Computed properties of K2NaTa3O9 (P-3m1)

The starting structure is that of KTaO3 (Pm-3m), with 1/3 of the K replaced by Na in one ordered arrangement.

We optimised the atoms and lattice with plane-wave HSE06 in our DFT code, keeping the symmetry. For comparison we relaxed it with r2SCAN (our DFT code) and the hybrid HISS+SOC (our DFT code).

Computing times, on virtual CPUs of a shared AMD EPYC server
Method | k-points | One run
HSE06 (our DFT code) | 5×5×4 | 56 s on 2 CPUs
HSE06 (VASP) | 3×3×3 | not given
r2SCAN (our DFT code) | 5×5×4 | 33 s on 1 CPU
MN15-L (VASP) | 5×5×4 | not given
mBJ (VASP) | 5×5×4 | not given
HISS+SOC (our DFT code) | 3×3×3 | 1.7 min on 4 CPUs
One run is the wall time to compute the 15-atom cell from scratch, at fixed geometry with those k-points, plus any analysis of its bands, orbitals and charges, which differs between methods. Semilocal runs correct the energies, forces and stresses of HSE06 (VASP) and HISS+SOC (our DFT code) for a coarse k-mesh, and a single run's time leaves them out.

HISS is a doubly range-separated hybrid on PBE, with exact exchange only at middle range.

The crystal is trigonal (P-3m1). Its primitive cell in fractional coordinates:
a, b, c = 5.617, 5.617, 6.875 Å; α, β, γ = 90°, 90°, 120°
O 0.5 0 0.5
O 0.6683 0.8341 0.8314
O 0.5 0.5 0.5
O 0.8341 0.6683 0.1686
O 0 0.5 0.5
O 0.8341 0.1659 0.1686
O 0.1659 0.3317 0.8314
O 0.3317 0.1659 0.1686
O 0.1659 0.8341 0.8314
Na 0 0 0.5
K 0.3333 0.6667 0.1668
K 0.6667 0.3333 0.8332
Ta 0.3333 0.6667 0.6658
Ta 0.6667 0.3333 0.3342
Ta 0 0 0

Ta has 6 O at 1.98 to 1.99 Å.

Property | HSE06 | r2SCAN | HISS+SOC
Band gap (eV) | 3.64 | 2.68 | 4.31
Formation energy (eV/atom) | −2.732 | −2.907 | n/a
Volume per atom (Å³) | 12.52 | 12.56 | 12.36
Harmonic-mean electron mass (m_e) | n/a | 0.420 | 0.411

In HSE06 the gap is indirect; the conduction edge is mainly Ta d.

At 0 K, PBEsol in our DFT code finds no imaginary vibration at the zone centre, though the machine-learned potential MACE-MPA-0 finds it unstable, with imaginary vibration at the zone centre (down to 32i cm⁻¹).